Relaxed structures: TaSn2S3Se3

One point defect at a time was put into a sheet of TaSn2S3Se3: Sn vacancy (next to 2 S and 4 Se); Se vacancy (site 1 of 3). The perfect cell has 27 atoms. Its lattice was held, and the atoms relaxed.

A neutral Sn vacancy (next to 2 S and 4 Se) in a sheet of TaSn2S3Se3, 27-atom cell, relaxed in PBE:
26
Lattice="-1.9569 10.7762 0 -8.901 -7.1822 0 0 0 16.2135" pbc="T T F"
Se -7.27 -3.004 6.408
Se -7.862 0.256 6.408
Se -8.532 4.016 6.372
Se -2.382 5.133 6.567
Se -1.574 1.645 6.724
Se -2.852 8.683 6.724
S -4.134 -0.751 6.807
S -4.846 2.785 6.858
S -5.514 6.466 6.858
Sn -9.342 -3.48 7.959
Sn -9.969 -0.027 7.959
Sn -10.673 3.628 7.964
Sn -5.892 -4.629 8.054
Sn -7.143 2.261 8.054
Ta -3.223 -2.357 8.34
Ta -3.846 1.073 8.34
Ta -4.131 4.816 8.493
S -8.083 -5.169 9.485
S -9.385 1.997 9.485
S -9.204 -1.671 9.625
S -2.3 -0.418 9.562
Se -6.478 4.389 9.615
S -3.071 3.133 9.68
S -3.73 6.764 9.68
Se -5.147 -2.693 9.81
Se -5.766 0.711 9.81

A neutral Se vacancy (site 1 of 3) in a sheet of TaSn2S3Se3, 27-atom cell, relaxed in PBE:
26
Lattice="-1.9569 10.7762 0 -8.901 -7.1822 0 0 0 16.2135" pbc="T T F"
Se -2.762 8.775 6.28
Se -7.584 -3.233 6.354
Se -7.906 0.285 6.543
Se -8.606 4.138 6.543
Se -1.638 1.547 6.59
Se -2.294 5.16 6.59
S -4.262 -0.812 6.885
S -4.876 2.825 6.865
S -5.58 6.446 6.885
Ta -4.606 8.44 7.784
Sn -8.838 -7.077 8.11
Sn -10.11 -0.074 8.11
Sn -7.209 2.401 8.058
Sn -0.694 3.585 8.075
Sn -6.072 -4.605 8.266
Sn -6.651 -1.416 8.266
Ta -3.652 1.157 8.351
Ta -4.317 4.817 8.351
S -2.225 -0.541 9.483
S -9.519 1.982 9.503
S -3.577 6.908 9.483
S -2.879 3.188 9.574
S -8.319 -5.179 9.683
S -8.956 -1.669 9.683
Se -5.606 0.834 9.817
Se -6.259 4.432 9.817
